Magnetic moments of Ti5Cr2Rh (I4/mcm)

The starting structure is that of Ti5RhSb2 (I4/mcm), with Sb replaced by Cr.

VASP relaxed the atoms and the lattice in PBE, with PBE PAW potentials (Ti_pv, Cr_pv, Rh_pv), a 520 eV cutoff, Gaussian smearing of 0.1 eV and 6×6×6 k-points along the computed cell's own vectors. The spins are collinear and spin–orbit coupling is left out, so no moment has an orbital part. An atom's moment is the part within a sphere round it, so the atoms' moments needn't add up to the cell's. In a test, such moments on V to Ni lay typically 0.2 to 0.4 μB from measured ordered moments. In a test, a search of spin orders like the one below ended with antiparallel spins for three in four known antiferromagnets, and with parallel ones for seven in eight ferromagnets.

Computing times, on virtual CPUs of a shared server
Method | k-points | Work | Runs | Total CPU time
PBE (VASP) | 6×6×6 | 1 cell of 16 atoms, relaxed | 5 | 5.2 h
A total includes any relaxation, mostly from another method's geometry, and further runs for band edges, spin states, other properties or references, whose cells and meshes can differ.

The PBE formation energy is against the pure elements, each relaxed by the same method, and has no fitted corrections. In a test on known compounds, such values lay typically 0.05 eV per atom from measured enthalpies, and over 0.18 in one case of ten. It doesn't show whether the crystal is stable against other compounds.

The crystal is tetragonal (I4/mcm). Its 16-atom cell in fractional coordinates:
a, b, c = 7.361, 7.361, 7.361 Å; α, β, γ = 97.24°, 97.24°, 138.41°
Ti 0.5717 0.2734 0.8451
Ti 0.2734 0.4283 0.7017
Ti 0.7266 0.5717 0.2983
Ti 0.4283 0.7266 0.1549
Ti 0.7734 0.0717 0.8451
Ti 0.2266 0.9283 0.1549
Ti 0.9283 0.7734 0.7017
Ti 0.0717 0.2266 0.2983
Ti 0.25 0.75 0.5
Ti 0.75 0.25 0.5
Cr 0.673 0.827 0.5
Cr 0.827 0.327 0.1539
Cr 0.173 0.673 0.8461
Cr 0.327 0.173 0.5
Rh 0.25 0.25 0
Rh 0.75 0.75 0

Spin moments in μB, in the same order of atoms:
PBE: −0.25 −0.25 −0.25 −0.25 −0.25 −0.25 −0.25 −0.25 −0.14 −0.14 1.13 1.13 1.13 1.13 0.05 0.05

Net spin moment of the 16-atom cell: PBE gives 2.06 μB
Formation energy: PBE gives −0.036 eV/atom
Volume: PBE gives 15.47 Å³ per atom

In PBE the state given has parallel spins, and no gap or one of under 0.1 eV. Its spins started with sizes of 3 μB on Cr. The crystal was first relaxed from a start with parallel spins, and two other patterns of signs were then tried at that geometry. The first state is the one given. The nearest other had no atom with a moment of 0.1 μB or more, with a net moment of 0.00 μB for this cell, and lay 20 meV per atom of Cr above it. An order that wasn't tried may lie lower. The relaxation kept the symmetry of the atoms and their starting spins. Any distortions of under 0.02 Å were then averaged out.